Monoclinic Mg2Ge2PSb2As from first principles

Mg2Ge2PSb2As was modelled from Mg2Ge2PAs3 (C2) by replacing 66.7% of the As by Sb in an ordered pattern.

Method
VASP relaxed the cell in HSE06, with PBE PAW potentials (Mg, P, Ge_d, As, Sb_GW), a 500 eV cutoff, Gaussian smearing of 0.02 eV, 25% exact exchange screened at 0.2 1/Å, and energies, forces and stresses corrected to twice the k-points along each axis by r2SCAN's change. A copy was also relaxed with r2SCAN (VASP).

Computing times, on virtual CPUs of a shared Intel Xeon server
Method | k-points | One run
HSE06 (VASP) | 2×2×2 | not given
r2SCAN (VASP) | 5×5×5 | not given
GLLB-SC (GPAW) | 5×5×5 | 2.5 min on 2 CPUs
mTASK (VASP) | 5×5×5 | not given
r2SCAN0 (VASP) | 3×3×3 | not given
One run is the wall time to compute the 8-atom cell from scratch, at fixed geometry with those k-points, plus any analysis of its bands, orbitals and charges, which differs between methods. Semilocal runs correct the energies, forces and stresses of HSE06 (VASP) for a coarse k-mesh, and a single run's time leaves them out.

Spin-orbit coupling is left out of the properties listed below, though the crystal holds Sb. The formation energy's elemental references include orthorhombic P. The HSE06 k-mesh is coarse, which can put its gap about 0.1 eV off.

Structure
The crystal is monoclinic (C2). Its primitive cell in extended XYZ format, in Å:
8
Lattice="6.4828 -3.1025 0.0715 6.4828 3.1025 0.0715 -2.8145 0 5.3265" pbc="T T T"
Mg -1.036 -0.003 4.528
Mg 11.187 -0.003 0.941
P 5.075 -1.366 2.735
Ge 6.948 -0.085 2.076
Ge 3.203 -0.085 3.393
As 6.483 1.275 0.071
Sb 7.637 1.495 4.051
Sb 2.514 1.495 1.418

Stability
At 0 K, PBEsol in the program VASP finds no imaginary vibration at the zone centre. Its HSE06 energy of mixing from Mg2Ge2PAs3 and Mg2Ge2PSb3 in the C2 structure is +23 meV/atom.

Properties
Property | Method and value
Band gap (eV) | HSE06 gives 1.16, r2SCAN gives 0.83
Formation energy (eV/atom) | HSE06 gives −0.216, r2SCAN gives −0.222
Volume per atom (Å³) | HSE06 gives 26.94, r2SCAN gives 27.04
Bulk modulus (GPa) | HSE06 gives 53, r2SCAN gives 53

In HSE06 the gap is direct; the valence edge is mainly Sb p and As p. r2SCAN0 typically makes a semiconductor's gap 0.7 eV too wide. The hybrid r2SCAN0 in the program VASP disagrees on the band gap, giving 1.92 eV. mTASK in the program VASP disagrees on the band gap, giving 1.72 eV.